Relaxed structures: SnSiO4

Biaxial strain was applied to SnSiO4 in the (0001) plane. Positive strain is tensile. Indices refer to the conventional cell of the ordered crystal (P312). The atoms and the rest of the lattice relaxed, so that the only stress is the imposed one.

SnSiO4 (P312), unstable to distortion according to a learned potential, relaxed in r2SCAN (VASP):
{"group": "P312", "cell": {"a": 5.299, "c": 19.17}, "sites": [["O", "1c", "1/3", "2/3", 0], ["O", "1d", "1/3", "2/3", 0.5], ["O", "2i", "2/3", "1/3", 0.2786], ["O", "6l", 0, 0.4999, 0.3895], ["O", "6l", 0.0001, 0.3255, 0.8604], ["Si", "2h", "1/3", "2/3", 0.4164], ["Si", "2i", "2/3", "1/3", 0.3624], ["Sn", "2h", "1/3", "2/3", 0.1], ["Sn", "2i", "2/3", "1/3", 0.1789]]}

SnSiO4 (P312), unstable to distortion according to a learned potential, relaxed in PBEsol (VASP):
{"group": "P312", "cell": {"a": 5.315, "c": 19.172}, "sites": [["O", "1c", "1/3", "2/3", 0], ["O", "1d", "1/3", "2/3", 0.5], ["O", "2i", "2/3", "1/3", 0.2774], ["O", "6l", 0.0001, 0.3224, 0.861], ["O", "6l", 0.4998, 0, 0.3889], ["Si", "2h", "1/3", "2/3", 0.416], ["Si", "2i", "2/3", "1/3", 0.3615], ["Sn", "2h", "1/3", "2/3", 0.1], ["Sn", "2i", "2/3", "1/3", 0.1777]]}

SnSiO4 (P312), -3% biaxial strain in the (0001) plane, relaxed in r2SCAN (VASP):
{"group": "P312", "cell": {"a": 5.14, "c": 19.425}, "sites": [["O", "1c", "1/3", "2/3", 0], ["O", "1d", "1/3", "2/3", 0.5], ["O", "2i", "2/3", "1/3", 0.2799], ["O", "6l", 0, 0.4349, 0.3901], ["O", "6l", 0.0001, 0.3148, 0.8598], ["Si", "2h", "1/3", "2/3", 0.4175], ["Si", "2i", "2/3", "1/3", 0.3625], ["Sn", "2h", "1/3", "2/3", 0.0987], ["Sn", "2i", "2/3", "1/3", 0.1815]]}

SnSiO4 (P312), -3% biaxial strain in the (0001) plane, relaxed in PBEsol (VASP):
{"group": "P312", "cell": {"a": 5.155, "c": 19.42}, "sites": [["O", "1c", "1/3", "2/3", 0], ["O", "1d", "1/3", "2/3", 0.5], ["O", "2i", "2/3", "1/3", 0.2788], ["O", "6l", 0.0002, 0.3113, 0.8603], ["O", "6l", 0.433, 0, 0.3895], ["Si", "2h", "1/3", "2/3", 0.4171], ["Si", "2i", "2/3", "1/3", 0.3617], ["Sn", "2h", "1/3", "2/3", 0.0988], ["Sn", "2i", "2/3", "1/3", 0.1802]]}

SnSiO4 (P312), -1.5% biaxial strain in the (0001) plane, relaxed in r2SCAN (VASP) (doubtful: the cell's symmetry or starting geometry may have kept it from a lower structure):
{"group": "P312", "cell": {"a": 5.22, "c": 19.356}, "sites": [["O", "1c", "1/3", "2/3", 0], ["O", "1d", "1/3", "2/3", 0.5], ["O", "2i", "2/3", "1/3", 0.2784], ["O", "6l", 0.0001, 0.3199, 0.8605], ["O", "6l", 0.4987, 0, 0.3894], ["Si", "2h", "1/3", "2/3", 0.4172], ["Si", "2i", "2/3", "1/3", 0.3613], ["Sn", "2h", "1/3", "2/3", 0.099], ["Sn", "2i", "2/3", "1/3", 0.1797]]}

SnSiO4 (P312), -1.5% biaxial strain in the (0001) plane, relaxed in PBEsol (VASP) (doubtful: the cell's symmetry or starting geometry may have kept it from a lower structure):
{"group": "P312", "cell": {"a": 5.235, "c": 19.357}, "sites": [["O", "1c", "1/3", "2/3", 0], ["O", "1d", "1/3", "2/3", 0.5], ["O", "2i", "2/3", "1/3", 0.2771], ["O", "6l", 0.0001, 0.3166, 0.8611], ["O", "6l", 0.4997, 0, 0.3887], ["Si", "2h", "1/3", "2/3", 0.4168], ["Si", "2i", "2/3", "1/3", 0.3604], ["Sn", "2h", "1/3", "2/3", 0.0991], ["Sn", "2i", "2/3", "1/3", 0.1783]]}

SnSiO4 (P312), +1.5% biaxial strain in the (0001) plane, relaxed in r2SCAN (VASP):
{"group": "P312", "cell": {"a": 5.379, "c": 19.0}, "sites": [["O", "1c", "1/3", "2/3", 0], ["O", "1d", "1/3", "2/3", 0.5], ["O", "2i", "2/3", "1/3", 0.2789], ["O", "6l", 0, 0.4999, 0.3897], ["O", "6l", 0.0001, 0.3317, 0.8603], ["Si", "2h", "1/3", "2/3", 0.4156], ["Si", "2i", "2/3", "1/3", 0.3635], ["Sn", "2h", "1/3", "2/3", 0.1009], ["Sn", "2i", "2/3", "1/3", 0.1784]]}

SnSiO4 (P312), +1.5% biaxial strain in the (0001) plane, relaxed in PBEsol (VASP):
{"group": "P312", "cell": {"a": 5.394, "c": 18.998}, "sites": [["O", "1c", "1/3", "2/3", 0], ["O", "1d", "1/3", "2/3", 0.5], ["O", "2i", "2/3", "1/3", 0.2777], ["O", "6l", 0, 0.5, 0.3891], ["O", "6l", 0.0001, 0.3288, 0.8608], ["Si", "2h", "1/3", "2/3", 0.4152], ["Si", "2i", "2/3", "1/3", 0.3626], ["Sn", "2h", "1/3", "2/3", 0.101], ["Sn", "2i", "2/3", "1/3", 0.1771]]}

SnSiO4 (P312), +3% biaxial strain in the (0001) plane, relaxed in r2SCAN (VASP):
{"group": "P312", "cell": {"a": 5.458, "c": 18.84}, "sites": [["O", "1c", "1/3", "2/3", 0], ["O", "1d", "1/3", "2/3", 0.5], ["O", "2i", "2/3", "1/3", 0.2791], ["O", "6l", 0.0001, 0.5, 0.3898], ["O", "6l", 0.0001, 0.3384, 0.8601], ["Si", "2h", "1/3", "2/3", 0.4149], ["Si", "2i", "2/3", "1/3", 0.3644], ["Sn", "2h", "1/3", "2/3", 0.1017], ["Sn", "2i", "2/3", "1/3", 0.1777]]}

SnSiO4 (P312), +3% biaxial strain in the (0001) plane, relaxed in PBEsol (VASP):
{"group": "P312", "cell": {"a": 5.474, "c": 18.836}, "sites": [["O", "1c", "1/3", "2/3", 0], ["O", "1d", "1/3", "2/3", 0.5], ["O", "2i", "2/3", "1/3", 0.278], ["O", "6l", 0.0001, 0.5, 0.3892], ["O", "6l", 0.0001, 0.3356, 0.8607], ["Si", "2h", "1/3", "2/3", 0.4145], ["Si", "2i", "2/3", "1/3", 0.3636], ["Sn", "2h", "1/3", "2/3", 0.1018], ["Sn", "2i", "2/3", "1/3", 0.1764]]}

SnSiO4 (P312), +3% biaxial strain in the (0001) plane, other dimensions held, relaxed in r2SCAN (VASP):
{"group": "P312", "cell": {"a": 5.458, "c": 19.171}, "sites": [["O", "1c", "1/3", "2/3", 0], ["O", "1d", "1/3", "2/3", 0.5], ["O", "2i", "2/3", "1/3", 0.2805], ["O", "6l", 0, 0.5, 0.3905], ["O", "6l", 0.0002, 0.3437, 0.8594], ["Si", "2h", "1/3", "2/3", 0.4159], ["Si", "2i", "2/3", "1/3", 0.3648], ["Sn", "2h", "1/3", "2/3", 0.1008], ["Sn", "2i", "2/3", "1/3", 0.18]]}

SnSiO4 (P312), +3% biaxial strain in the (0001) plane, other dimensions held, relaxed in PBEsol (VASP):
{"group": "P312", "cell": {"a": 5.474, "c": 19.172}, "sites": [["O", "1c", "1/3", "2/3", 0], ["O", "1d", "1/3", "2/3", 0.5], ["O", "2i", "2/3", "1/3", 0.2793], ["O", "6l", 0.0001, 0.5, 0.3898], ["O", "6l", 0.0001, 0.3406, 0.86], ["Si", "2h", "1/3", "2/3", 0.4154], ["Si", "2i", "2/3", "1/3", 0.364], ["Sn", "2h", "1/3", "2/3", 0.1009], ["Sn", "2i", "2/3", "1/3", 0.1787]]}
